Relaxed structures: PbSiC2

The amount of Bi in strained PbSiC2 was varied, by putting it in place of one Pb atom in cells of 28 and 16 atoms. In each cell the atoms and the lattice normal to the strained plane relaxed.

Bi substituting for Pb in PbSiC2 (R3m), under -1% of biaxial strain in the (0001) plane (on the ordered crystal's own axes), 14.3% Bi, relaxed in PBE (Quantum ESPRESSO):
{"group": "R3", "cell": {"a": 8.954, "c": 17.265}, "sites": [["Bi", "3a", 0, 0, 0.7696], ["C", "3a", 0, 0, 0.1584], ["C", "3a", 0, 0, 0.6259], ["C", "9b", 0.0474, 0.2387, 0.8265], ["C", "9b", 0.0475, 0.2383, 0.2971], ["C", "9b", 0.1427, 0.7154, 0.158], ["C", "9b", 0.143, 0.7145, 0.6305], ["Pb", "9b", 0.0481, 0.2373, 0.4335], ["Pb", "9b", 0.1433, 0.7143, 0.7667], ["Si", "3a", 0, 0, 0.2655], ["Si", "9b", 0.0474, 0.2379, 0.9333], ["Si", "9b", 0.1423, 0.7147, 0.2647]]}

Bi substituting for Pb in PbSiC2 (R3m), under -1% of biaxial strain in the (0001) plane (on the ordered crystal's own axes), 25% Bi, relaxed in PBE (Quantum ESPRESSO):
{"group": "R3m", "cell": {"a": 6.769, "c": 17.417}, "sites": [["Bi", "3a", 0, 0, 0.3746], ["C", "3a", 0, 0, 0.5195], ["C", "3a", 0, 0, 0.9838], ["C", "9b", 0.0005, 0.5002, 0.5122], ["C", "9b", 0.167, 0.334, 0.3163], ["Pb", "9b", 0.167, 0.334, 0.7092], ["Si", "3a", 0, 0, 0.8773], ["Si", "9b", 0.1673, 0.3346, 0.2105]]}
